Relaxed structures: Sr2HfTiO6

In Sr2HfTiO6, every Hf atom was replaced by Zr, Nb or Sn. Each began in the structure of Sr2HfTiO6, and the atoms and the lattice relaxed within its symmetry.

Sr2ZrTiO6 (Amm2), unstable to distortion according to a learned potential, relaxed in LDA (VASP):
{"group": "Amm2", "cell": {"a": 7.881, "b": 5.677, "c": 5.73}, "sites": [["O", "4c", 0.2376, 0, 0.5254], ["O", "4d", 0, 0.2455, 0.2605], ["O", "4e", 0.5, 0.2368, 0.7765], ["Sr", "4c", 0.2369, 0, 0.977], ["Ti", "2a", 0, 0, 0.4739], ["Zr", "2b", 0.5, 0, 0.5052]]}

Sr2NbTiO6 (P4/mmm), unstable to distortion according to a learned potential, relaxed in LDA (VASP):
{"group": "P4/mmm", "cell": {"a": 3.932, "c": 7.852}, "sites": [["Nb", "1d", 0.5, 0.5, 0.5], ["O", "2e", 0, 0.5, 0.5], ["O", "2f", 0, 0.5, 0], ["O", "2h", 0.5, 0.5, 0.2479], ["Sr", "2g", 0, 0, 0.2342], ["Ti", "1c", 0.5, 0.5, 0]]}

Sr2SnTiO6 (Amm2), unstable to distortion according to a learned potential, relaxed in LDA (VASP):
{"group": "Amm2", "cell": {"a": 7.863, "b": 5.597, "c": 5.609}, "sites": [["O", "4c", 0.241, 0, 0.5144], ["O", "4d", 0, 0.2489, 0.2615], ["O", "4e", 0.5, 0.2485, 0.7592], ["Sn", "2b", 0.5, 0, 0.5066], ["Sr", "4c", 0.2404, 0, 0.9959], ["Ti", "2a", 0, 0, 0.489]]}
